Relaxed structures: Sc4O

In Sc4O, one Sc atom in 24 (14-fold site) was replaced by V, Mo or Lu. All runs used one cell of 30 atoms, in which the atoms and the lattice relaxed.

Sc4O (C2/c), relaxed in r2SCAN:
{"group": "C2/c", "cell": {"a": 6.474, "b": 11.526, "c": 5.201, "beta": 90.02}, "sites": [["O", "4d", 0.25, 0.25, 0.5], ["Sc", "4e", 0, 0.1786, 0.25], ["Sc", "4e", 0, 0.3215, 0.75], ["Sc", "8f", 0.25, 0.0851, 0.7261]]}

Sc4O (C2/c), relaxed in PBEsol:
{"group": "C2/c", "cell": {"a": 6.419, "b": 11.338, "c": 5.12, "beta": 90.02}, "sites": [["O", "4d", 0.25, 0.25, 0.5], ["Sc", "4e", 0, 0.1772, 0.25], ["Sc", "4e", 0, 0.3228, 0.75], ["Sc", "8f", 0.2499, 0.4143, 0.2662]]}

V substituting for Sc (14-fold site) in Sc4O (C2/c), 1 in 24, spin-polarized, relaxed in PBEsol:
30
Lattice="6.3756 0 -5.1163 -3.1573 -5.6566 -5.0781 -3.1573 5.6566 -5.0781" pbc="T T T"
O -3.143 -0.001 -12.696
Sc 1.625 -0.788 -11.52
Sc -1.543 -0.847 -11.448
Sc 0.078 1.845 -11.436
O 0.057 -0.001 -10.2
O -6.279 0.016 -10.1
Sc 0.038 -1.859 -8.98
Sc 3.253 3.808 -8.999
Sc 1.677 -4.826 -8.869
V -4.731 0.667 -8.89
Sc -1.606 0.83 -8.949
Sc 1.622 0.818 -8.907
Sc 3.258 -1.9 -8.803
Sc -3.182 -1.848 -8.819
Sc 0.033 3.798 -8.838
O -3.182 0.016 -7.679
O 3.22 0.012 -7.643
Sc -3.213 1.884 -6.55
Sc -0.007 -3.811 -6.382
Sc -1.588 -0.78 -6.385
Sc 1.614 -0.837 -6.37
Sc 4.816 -0.78 -6.355
Sc 3.227 1.868 -6.441
Sc 0.002 1.868 -6.299
Sc -1.554 4.869 -6.298
Sc -3.092 -3.773 -6.152
O 0.009 0.012 -5.097
Sc -0.029 -1.9 -3.937
Sc -1.574 0.819 -3.812
Sc 1.607 0.818 -3.832

Mo substituting for Sc (14-fold site) in Sc4O (C2/c), 1 in 24, spin-polarized, relaxed in r2SCAN:
30
Lattice="6.3661 0 -5.2641 -3.1748 -5.6846 -5.2535 -3.1748 5.6846 -5.2535" pbc="T T T"
Sc 1.615 -0.776 -11.914
Sc -1.578 -0.821 -11.826
Sc 0.039 1.887 -11.761
O 0.054 -0.012 -10.549
Sc 0.033 -1.907 -9.356
Sc -1.633 0.829 -9.274
Sc 3.228 3.807 -9.348
Mo -4.761 0.686 -9.194
Sc 1.598 0.809 -9.216
Sc 1.652 -4.855 -9.126
Sc -3.209 -1.878 -9.051
Sc 3.246 -1.954 -9.033
Sc -0.014 3.777 -9.043
O -3.123 0.008 -7.892
O 3.181 0.006 -7.889
O -0.034 5.673 -7.851
Sc -3.212 1.934 -6.831
Sc 3.193 1.911 -6.718
Sc -0.02 -3.798 -6.639
Sc -1.575 -0.766 -6.606
Sc 1.597 -0.838 -6.573
Sc 4.769 -0.766 -6.54
Sc -1.596 4.908 -6.486
Sc 0.001 1.911 -6.428
Sc -3.135 -3.75 -6.304
O 0.013 0.006 -5.257
O 6.317 0.008 -5.254
Sc -0.052 -1.954 -4.113
Sc -1.586 0.792 -3.941
Sc 1.597 0.809 -3.93

Mo substituting for Sc (14-fold site) in Sc4O (C2/c), 1 in 24, spin-polarized, relaxed in PBEsol:
30
Lattice="6.3675 0 -5.1046 -3.1791 -5.6411 -5.0987 -3.1791 5.6411 -5.0987" pbc="T T T"
Sc -1.584 -0.844 -11.475
Sc 1.603 -0.787 -11.531
Sc 0.051 1.839 -11.457
O 3.168 -5.62 -10.191
O 0.031 0.004 -10.223
Sc -0.001 -1.858 -9.015
Sc -1.634 0.844 -8.973
Sc 3.233 3.814 -8.995
Sc 1.645 -4.797 -8.88
Sc -3.222 -1.827 -8.857
Mo -4.768 0.713 -8.923
Sc 1.594 0.812 -8.908
Sc 3.231 -1.918 -8.819
Sc 0.012 3.783 -8.837
O -3.157 0.021 -7.662
O 3.191 -0.004 -7.651
O -0.02 -5.637 -7.63
Sc -3.223 1.883 -6.541
Sc 3.202 1.866 -6.46
Sc -0.04 -3.802 -6.395
Sc -1.593 -0.79 -6.395
Sc 1.595 -0.85 -6.377
Sc 4.783 -0.79 -6.359
Sc -0.012 1.866 -6.294
Sc -1.592 4.854 -6.321
Sc -3.133 -3.758 -6.207
O -0.001 -0.004 -5.103
Sc -0.041 -1.918 -3.935
Sc -1.589 0.81 -3.825
Sc 1.596 0.812 -3.845

Lu substituting for Sc (14-fold site) in Sc4O (C2/c), 1 in 24, relaxed in r2SCAN:
30
Lattice="6.4927 0 -5.1969 -3.2697 -5.7576 -5.2262 -3.2697 5.7576 -5.2262" pbc="T T T"
Sc -1.662 -0.82 -11.742
Sc 1.598 -0.828 -11.722
Sc -0.036 1.9 -11.599
O -0.036 0.003 -10.432
Sc -0.031 -1.9 -9.27
Sc 3.223 3.867 -9.234
Sc 1.574 -4.929 -9.145
Sc -1.628 0.829 -9.113
Sc 1.599 0.829 -9.124
Lu -4.908 0.905 -9.143
Sc -3.277 -1.89 -9.024
Sc 3.204 -1.882 -9.017
Sc -0.023 3.857 -8.988
O -0.019 -5.755 -7.825
O -3.24 -0.006 -7.805
O 3.22 -0.015 -7.821
Sc -0.019 -3.858 -6.659
Sc 3.224 1.889 -6.652
Sc -3.243 1.883 -6.6
Sc -3.304 -3.874 -6.46
Sc -1.639 -0.85 -6.512
Sc 4.854 -0.85 -6.519
Sc 1.608 -0.831 -6.516
Sc -1.652 4.93 -6.536
Sc -0.009 1.889 -6.379
O -0.005 -0.015 -5.21
O 6.455 -0.006 -5.226
Sc 0.012 -1.882 -4.014
Sc -1.639 0.823 -3.917
Sc 1.616 0.829 -3.907

Lu substituting for Sc (14-fold site) in Sc4O (C2/c), 1 in 24, relaxed in PBEsol:
30
Lattice="6.4325 0 -5.1182 -3.2365 -5.6692 -5.1435 -3.2365 5.6692 -5.1435" pbc="T T T"
Sc -1.642 -0.822 -11.558
Sc 1.588 -0.827 -11.54
Sc -0.031 1.863 -11.461
O -0.027 0 -10.27
Sc -0.024 -1.866 -9.083
Sc 3.194 3.812 -9.057
Sc 1.562 -4.842 -8.997
Sc -1.609 0.827 -8.976
Sc 1.588 0.829 -8.981
Lu -4.858 0.897 -8.999
Sc -3.241 -1.857 -8.915
Sc 3.18 -1.85 -8.909
Sc -0.023 3.803 -8.89
O -3.201 -0.009 -7.681
O 3.195 -0.01 -7.699
Sc -0.016 -3.806 -6.512
Sc -3.211 1.854 -6.469
Sc 3.196 1.856 -6.509
Sc -3.269 -3.815 -6.386
Sc -1.619 -0.844 -6.411
Sc 1.595 -0.831 -6.415
Sc 4.808 -0.844 -6.418
Sc -1.636 4.842 -6.433
Sc -0.007 1.856 -6.32
O -0.006 -0.01 -5.13
O 6.391 -0.009 -5.149
Sc 0.009 -1.85 -3.921
Sc -1.622 0.825 -3.855
Sc 1.602 0.829 -3.848
O 3.217 0 -2.56
